Relaxed structures: MgGeO2

Hydrostatic pressure was applied to MgGeO2. The atoms and the lattice relaxed at each pressure.

MgGeO2 (Amm2), unstable to distortion according to a learned potential, relaxed in PBEsol (VASP):
{"group": "Amm2", "cell": {"a": 3.005, "b": 3.088, "c": 9.966}, "sites": [["Ge", "2b", 0.5, 0, 0.7617], ["Mg", "2a", 0, 0, 0.49], ["O", "2a", 0, 0, 0.2891], ["O", "2b", 0.5, 0, 0.9591]]}

MgGeO2 (Amm2), at 5 GPa, relaxed in PBEsol (VASP):
{"group": "Amm2", "cell": {"a": 2.967, "b": 3.063, "c": 9.65}, "sites": [["Ge", "2b", 0.5, 0, 0.7591], ["Mg", "2a", 0, 0, 0.4943], ["O", "2a", 0, 0, 0.2865], ["O", "2b", 0.5, 0, 0.96]]}

MgGeO2 (Amm2), at 10 GPa, relaxed in PBEsol (VASP):
{"group": "Amm2", "cell": {"a": 2.936, "b": 3.039, "c": 9.45}, "sites": [["Ge", "2b", 0.5, 0, 0.7574], ["Mg", "2a", 0, 0, 0.497], ["O", "2a", 0, 0, 0.2849], ["O", "2b", 0.5, 0, 0.9607]]}

MgGeO2 (Amm2), at 15 GPa, relaxed in PBEsol (VASP):
{"group": "Amm2", "cell": {"a": 2.908, "b": 3.018, "c": 9.304}, "sites": [["Ge", "2b", 0.5, 0, 0.7562], ["Mg", "2a", 0, 0, 0.4987], ["O", "2a", 0, 0, 0.2838], ["O", "2b", 0.5, 0, 0.9612]]}
